Relaxed structures: W3MoS4Se4

Biaxial strain was applied to W3MoS4Se4 in the (010) plane. Positive strain is tensile. Indices refer to the conventional cell of the ordered crystal (Pmm2). On the hexagonal axes of the simpler crystal in which Mo and W aren't told apart, (010) is of the type {0001}. The atoms and the rest of the lattice relaxed, so that the only stress is the imposed one.

W3MoS4Se4 (Pmm2), -2% biaxial strain in the (010) plane, relaxed in PBE+D3(BJ) (VASP):
{"group": "Pmm2", "cell": {"a": 3.149, "b": 12.547, "c": 5.454}, "sites": [["Mo", "1b", 0, 0.5, 0.6674], ["S", "2g", 0, 0.1257, 0.6667], ["S", "2h", 0.5, 0.1257, 0.1666], ["Se", "2g", 0, 0.3621, 0.3342], ["Se", "2h", 0.5, 0.3621, 0.8326], ["W", "1a", 0, 0, 0.3333], ["W", "1c", 0.5, 0, 0.8333], ["W", "1d", 0.5, 0.5, 0.1659]]}

W3MoS4Se4 (Pmm2), -1% biaxial strain in the (010) plane, relaxed in PBE+D3(BJ) (VASP):
{"group": "Pmm2", "cell": {"a": 3.181, "b": 12.503, "c": 5.51}, "sites": [["Mo", "1b", 0, 0.5, 0.6674], ["S", "2g", 0, 0.1252, 0.6666], ["S", "2h", 0.5, 0.1252, 0.1666], ["Se", "2g", 0, 0.3626, 0.3341], ["Se", "2h", 0.5, 0.3626, 0.8327], ["W", "1a", 0, 0, 0.3333], ["W", "1c", 0.5, 0, 0.8333], ["W", "1d", 0.5, 0.5, 0.1659]]}

W3MoS4Se4 (Pmm2), +1% biaxial strain in the (010) plane, relaxed in PBE+D3(BJ) (VASP):
{"group": "Pmm2", "cell": {"a": 3.245, "b": 12.414, "c": 5.621}, "sites": [["Mo", "1b", 0, 0.5, 0.6675], ["S", "2g", 0, 0.1243, 0.6666], ["S", "2h", 0.5, 0.1244, 0.1666], ["Se", "2g", 0, 0.3637, 0.3339], ["Se", "2h", 0.5, 0.3636, 0.8329], ["W", "1a", 0, 0, 0.3333], ["W", "1c", 0.5, 0, 0.8333], ["W", "1d", 0.5, 0.5, 0.1658]]}

W3MoS4Se4 (Pmm2), +2% biaxial strain in the (010) plane, relaxed in PBE+D3(BJ) (VASP):
{"group": "Pmm2", "cell": {"a": 3.277, "b": 12.372, "c": 5.677}, "sites": [["Mo", "1b", 0, 0.5, 0.6676], ["S", "2g", 0, 0.1239, 0.6667], ["S", "2h", 0.5, 0.1239, 0.1666], ["Se", "2g", 0, 0.3642, 0.3338], ["Se", "2h", 0.5, 0.3641, 0.833], ["W", "1a", 0, 0, 0.3333], ["W", "1c", 0.5, 0, 0.8333], ["W", "1d", 0.5, 0.5, 0.1657]]}

W3MoS4Se4 (Pmm2), +2% biaxial strain in the (010) plane, other dimensions held, relaxed in PBE+D3(BJ) (VASP):
{"group": "Pmm2", "cell": {"a": 3.277, "b": 12.458, "c": 5.677}, "sites": [["Mo", "1b", 0, 0.5, 0.6676], ["S", "2g", 0, 0.1231, 0.6667], ["S", "2h", 0.5, 0.1231, 0.1666], ["Se", "2g", 0, 0.365, 0.3338], ["Se", "2h", 0.5, 0.3649, 0.833], ["W", "1a", 0, 0, 0.3333], ["W", "1c", 0.5, 0, 0.8333], ["W", "1d", 0.5, 0.5, 0.1657]]}
